Relaxed structures: AgCu7

In AgCu7, a fraction x of the Ag atoms was replaced by Ir. Every composition used one cell of 24 atoms with 3 of these sites, and the atoms and the lattice relaxed.

AgCu7 (P2/m), relaxed in PBEsol:
{"group": "P2/m", "cell": {"a": 2.609, "b": 10.536, "c": 3.503, "beta": 90.19}, "sites": [["Ag", "1b", 0, 0.5, 0], ["Cu", "1a", 0, 0, 0], ["Cu", "2i", 0, 0.239, 0], ["Cu", "2l", 0.5, 0.119, 0.5], ["Cu", "2l", 0.5, 0.3562, 0.5]]}

AgCu7 (P2/m), relaxed in HSE06:
{"group": "P2/m", "cell": {"a": 2.656, "b": 10.739, "c": 3.576, "beta": 90.16}, "sites": [["Ag", "1b", 0, 0.5, 0], ["Cu", "1a", 0, 0, 0], ["Cu", "2i", 0, 0.2391, 0], ["Cu", "2l", 0.5, 0.1191, 0.5], ["Cu", "2l", 0.5, 0.3565, 0.5]]}

Ag2IrCu21 (P2/m), relaxed in r2SCAN:
{"group": "P2/m", "cell": {"a": 4.391, "b": 10.45, "c": 6.331, "beta": 93.22}, "sites": [["Ag", "2n", 0.331, 0.5, 0.6633], ["Cu", "1a", 0, 0, 0], ["Cu", "2i", 0, 0.2441, 0], ["Cu", "2j", 0.5, 0.121, 0], ["Cu", "2j", 0.5, 0.3638, 0], ["Cu", "2m", 0.3337, 0, 0.6666], ["Cu", "4o", 0.165, 0.3599, 0.3277], ["Cu", "4o", 0.1656, 0.1203, 0.332], ["Cu", "4o", 0.3342, 0.2401, 0.6644], ["Ir", "1b", 0, 0.5, 0]]}

Ag2IrCu21 (P2/m), relaxed in HSE06:
{"group": "P2/m", "cell": {"a": 4.468, "b": 10.52, "c": 6.426, "beta": 92.52}, "sites": [["Ag", "2n", 0.3304, 0.5, 0.6637], ["Cu", "1a", 0, 0, 0], ["Cu", "2i", 0, 0.2463, 0], ["Cu", "2j", 0.5, 0.1218, 0], ["Cu", "2j", 0.5, 0.3672, 0], ["Cu", "2m", 0.3328, 0, 0.6665], ["Cu", "4o", 0.1655, 0.3631, 0.3264], ["Cu", "4o", 0.1661, 0.1213, 0.3316], ["Cu", "4o", 0.3335, 0.2416, 0.6641], ["Ir", "1b", 0, 0.5, 0]]}

AgIr2Cu21 (P2/m), relaxed in HSE06:
{"group": "P2/m", "cell": {"a": 4.485, "b": 10.391, "c": 6.413, "beta": 91.86}, "sites": [["Ag", "1f", 0, 0.5, 0.5], ["Cu", "1c", 0, 0, 0.5], ["Cu", "2k", 0, 0.2424, 0.5], ["Cu", "2l", 0.5, 0.1224, 0.5], ["Cu", "2l", 0.5, 0.3688, 0.5], ["Cu", "2m", 0.3342, 0, 0.1667], ["Cu", "4o", 0.156, 0.369, 0.8377], ["Cu", "4o", 0.1653, 0.1229, 0.8347], ["Cu", "4o", 0.3374, 0.2463, 0.1704], ["Ir", "2n", 0.3512, 0.5, 0.1632]]}

IrCu7 (Pmmm), relaxed in PBEsol:
{"group": "Pmmm", "cell": {"a": 2.535, "b": 3.615, "c": 10.256}, "sites": [["Cu", "1a", 0, 0, 0], ["Cu", "2q", 0, 0, 0.243], ["Cu", "2t", 0.5, 0.5, 0.1217], ["Cu", "2t", 0.5, 0.5, 0.3661], ["Ir", "1c", 0, 0, 0.5]]}

IrCu7 (started in Pmmm), relaxed in r2SCAN:
{"group": "P2/m", "cell": {"a": 2.538, "b": 10.284, "c": 3.645, "beta": 90.02}, "sites": [["Cu", "1a", 0, 0, 0], ["Cu", "2i", 0, 0.2427, 0], ["Cu", "2l", 0.5, 0.1217, 0.5], ["Cu", "2l", 0.5, 0.366, 0.5], ["Ir", "1b", 0, 0.5, 0]]}

IrCu7 (started in Pmmm), relaxed in HSE06:
{"group": "P2/m", "cell": {"a": 2.525, "b": 10.344, "c": 3.766, "beta": 90.08}, "sites": [["Cu", "1a", 0, 0, 0], ["Cu", "2i", 0, 0.2439, 0], ["Cu", "2l", 0.5, 0.1227, 0.5], ["Cu", "2l", 0.5, 0.3695, 0.5], ["Ir", "1b", 0, 0.5, 0]]}
